Relaxed structures: Pd

Films of Pd with (110) faces were cut to different thicknesses. Each has the bulk's composition, and bare surfaces. The in-plane lattice was held at the bulk's, and all atoms relaxed.

The (110) surface of Pd (Fm-3m), 5.6 Å film, relaxed in PBE (Quantum ESPRESSO):
4
Lattice="2.7889 0 0 0 3.9441 0 0 0 17.1802" pbc="T T F"
Pd 1.394 1.972 6.574
Pd 0 0 7.844
Pd 1.394 1.972 9.336
Pd 0 0 10.607

The (110) surface of Pd (Fm-3m), 8.4 Å film, relaxed in PBE (Quantum ESPRESSO):
6
Lattice="2.7889 0 0 0 3.9441 0 0 0 19.9671" pbc="T T F"
Pd 1.394 1.972 6.579
Pd 0 0 7.849
Pd 1.394 1.972 9.295
Pd 0 0 10.673
Pd 1.394 1.972 12.118
Pd 0 0 13.389

The (110) surface of Pd (Fm-3m), 11.1 Å film, relaxed in PBE (Quantum ESPRESSO):
8
Lattice="2.7889 0 0 0 3.9441 0 0 0 22.7539" pbc="T T F"
Pd 1.394 1.972 6.582
Pd 0 0 7.851
Pd 1.394 1.972 9.293
Pd 0 0 10.684
Pd 1.394 1.972 12.07
Pd 0 0 13.46
Pd 1.394 1.972 14.902
Pd 0 0 16.172

The (110) surface of Pd (Fm-3m), 13.9 Å film, relaxed in PBE (Quantum ESPRESSO):
10
Lattice="2.7889 0 0 0 3.9441 0 0 0 25.5407" pbc="T T F"
Pd 1.394 1.972 6.579
Pd 0 0 7.851
Pd 1.394 1.972 9.294
Pd 0 0 10.683
Pd 1.394 1.972 12.069
Pd 0 0 13.472
Pd 1.394 1.972 14.857
Pd 0 0 16.247
Pd 1.394 1.972 17.69
Pd 0 0 18.962
